Relaxed structures: GaAl2BP4

In GaAl2BP4, a fraction x of the Ga atoms was replaced by In. Every composition used one cell of 16 atoms with 2 of these sites, and the atoms and the lattice relaxed.

InAl2BP4 (Pm), relaxed in PBE (VASP):
{"group": "Pm", "cell": {"a": 7.601, "b": 3.771, "c": 10.908, "beta": 90.3}, "sites": [["Al", "1a", 0.5044, 0, 0.9818], ["Al", "1a", 0.9977, 0, 0.5115], ["Al", "1b", 0.2535, 0.5, 0.7364], ["Al", "1b", 0.273, 0.5, 0.2668], ["B", "1a", 0.5114, 0, 0.5131], ["B", "1b", 0.7377, 0.5, 0.7294], ["In", "1a", 0.9888, 0, 0.9895], ["In", "1b", 0.7369, 0.5, 0.2608], ["P", "1a", 0.2578, 0, 0.8588], ["P", "1a", 0.2865, 0, 0.4051], ["P", "1a", 0.7224, 0, 0.4079], ["P", "1a", 0.7324, 0, 0.8322], ["P", "1b", 0.0158, 0.5, 0.1436], ["P", "1b", 0.49, 0.5, 0.1094], ["P", "1b", 0.5206, 0.5, 0.6156], ["P", "1b", 0.9712, 0.5, 0.6381]]}
